Relaxed structures: In2GaTeSe2

In In2GaTeSe2, a fraction x of the Ga atoms was replaced by Al. Every composition used one cell of 12 atoms with 2 of these sites, and the atoms and the lattice relaxed.

In2GaTeSe2 (Cm), relaxed in HSE06+D3 (VASP):
{"group": "Cm", "cell": {"a": 21.048, "b": 4.046, "c": 9.069, "beta": 105.07}, "sites": [["Ga", "2a", 0.2018, 0.5, 0.3251], ["Ga", "2a", 0.3714, 0, 0.3195], ["In", "2a", 0.0001, 0, 0.0007], ["In", "2a", 0.0334, 0, 0.3179], ["In", "2a", 0.1676, 0.5, 0.0243], ["In", "2a", 0.3371, 0, 0.0187], ["Se", "2a", 0.0423, 0.5, 0.8644], ["Se", "2a", 0.2092, 0, 0.8855], ["Se", "2a", 0.3725, 0.5, 0.8687], ["Se", "2a", 0.4336, 0.5, 0.4459], ["Te", "2a", 0.1125, 0.5, 0.4856], ["Te", "2a", 0.2762, 0, 0.463]]}

In4AlGaTe2Se4 (Cm), relaxed in rev-vdW-DF2 (VASP):
{"group": "Cm", "cell": {"a": 21.127, "b": 4.068, "c": 8.801, "beta": 105.9}, "sites": [["Al", "2a", 0.2031, 0.5, 0.3399], ["Ga", "2a", 0.3736, 0, 0.3257], ["In", "2a", 0.0343, 0, 0.3189], ["In", "2a", 0.167, 0.5, 0.0228], ["In", "2a", 0.3354, 0, 0.0132], ["In", "2a", 0.4987, 0.5, 0.9892], ["Se", "2a", 0.0399, 0.5, 0.8451], ["Se", "2a", 0.2065, 0, 0.8697], ["Se", "2a", 0.3695, 0.5, 0.8534], ["Se", "2a", 0.4368, 0.5, 0.4611], ["Te", "2a", 0.1137, 0.5, 0.5015], ["Te", "2a", 0.2792, 0, 0.4789]]}

In4AlGaTe2Se4 (Cm), relaxed in r2SCAN+D3(BJ) (VASP):
{"group": "Cm", "cell": {"a": 20.957, "b": 4.034, "c": 8.864, "beta": 105.69}, "sites": [["Al", "2a", 0.203, 0.5, 0.3379], ["Ga", "2a", 0.3731, 0, 0.322], ["In", "2a", 0.0341, 0, 0.3168], ["In", "2a", 0.1672, 0.5, 0.0253], ["In", "2a", 0.3355, 0, 0.0148], ["In", "2a", 0.4991, 0.5, 0.9922], ["Se", "2a", 0.0406, 0.5, 0.8519], ["Se", "2a", 0.2071, 0, 0.8763], ["Se", "2a", 0.3703, 0.5, 0.8596], ["Se", "2a", 0.4357, 0.5, 0.4533], ["Te", "2a", 0.1131, 0.5, 0.496], ["Te", "2a", 0.279, 0, 0.4731]]}

In2AlTeSe2 (Cm), relaxed in rev-vdW-DF2 (VASP):
{"group": "Cm", "cell": {"a": 21.091, "b": 4.056, "c": 8.825, "beta": 105.85}, "sites": [["Al", "2a", 0.2028, 0.5, 0.3371], ["Al", "2a", 0.3749, 0, 0.3371], ["In", "2a", 0.0347, 0, 0.3128], ["In", "2a", 0.1675, 0.5, 0.0208], ["In", "2a", 0.3366, 0, 0.0207], ["In", "2a", 0.4968, 0.5, 0.9837], ["Se", "2a", 0.0401, 0.5, 0.8441], ["Se", "2a", 0.2073, 0, 0.8695], ["Se", "2a", 0.368, 0.5, 0.8529], ["Se", "2a", 0.4373, 0.5, 0.4609], ["Te", "2a", 0.1132, 0.5, 0.4989], ["Te", "2a", 0.2786, 0, 0.4807]]}

In2AlTeSe2 (Cm), relaxed in r2SCAN+D3(BJ) (VASP):
{"group": "Cm", "cell": {"a": 20.941, "b": 4.026, "c": 8.881, "beta": 105.66}, "sites": [["Al", "2a", 0.2026, 0.5, 0.3352], ["Al", "2a", 0.3747, 0, 0.3338], ["In", "2a", 0.0345, 0, 0.3112], ["In", "2a", 0.1676, 0.5, 0.023], ["In", "2a", 0.3367, 0, 0.0216], ["In", "2a", 0.4972, 0.5, 0.987], ["Se", "2a", 0.0407, 0.5, 0.8509], ["Se", "2a", 0.2078, 0, 0.8759], ["Se", "2a", 0.3689, 0.5, 0.8586], ["Se", "2a", 0.4364, 0.5, 0.4539], ["Te", "2a", 0.1125, 0.5, 0.4933], ["Te", "2a", 0.2782, 0, 0.4747]]}
